Computed properties of ZrVSi2 (Pmn21)

ZrVSi2 was derived from ScVSi2 (Pmn21; itself made from TiSi by substitution) by replacing Sc by Zr.

Method
We optimised the atoms and lattice with plane-wave LDA in VASP, keeping the symmetry. For comparison we relaxed it with the machine-learned potential PET-OMat-S.

Computing times, on virtual CPUs of a shared server
Method | k-points | One run
LDA (VASP) | 10×5×7 | 2.5 min on 1 CPU
PET-OMat-S | n/a | under 1 s on 1 CPU
One run is the wall time to compute the 8-atom cell from scratch, at fixed geometry with those k-points, plus any analysis of its bands, orbitals and charges, which differs between methods.

The density of states is a broadened average over interpolated bands, and can be 20% or more from the value at the Fermi level itself.

Structure
data_ZrVSi2
_symmetry_space_group_name_H-M 'Pmn21'
_symmetry_Int_Tables_number 31
_cell_length_a 3.666
_cell_length_b 6.42
_cell_length_c 5.033
_cell_angle_alpha 90
_cell_angle_beta 90
_cell_angle_gamma 90
loop_
_atom_site_label
_atom_site_fract_x
_atom_site_fract_y
_atom_site_fract_z
Si1 0 0.1779 0.8546
Si2 0 0.7349 0.6428
Zr1 0 0.5751 0.1297
V1 0 0.0753 0.3729

Stability
At 0 K, LDA finds no imaginary vibration at the zone centre.

Properties
Formation energy (eV/atom): LDA gives −0.694, PET-OMat-S gives −0.637
Volume per atom (Å³): LDA gives 14.81, PET-OMat-S gives 15.45
Bulk modulus (GPa): PET-OMat-S gives 151
Density of states at E_F (states/eV per atom): LDA gives 0.66
Highest phonon at Γ (cm⁻¹): LDA gives 454, PET-OMat-S gives 423

It has no band gap in LDA, and the states at the Fermi level are mainly V d.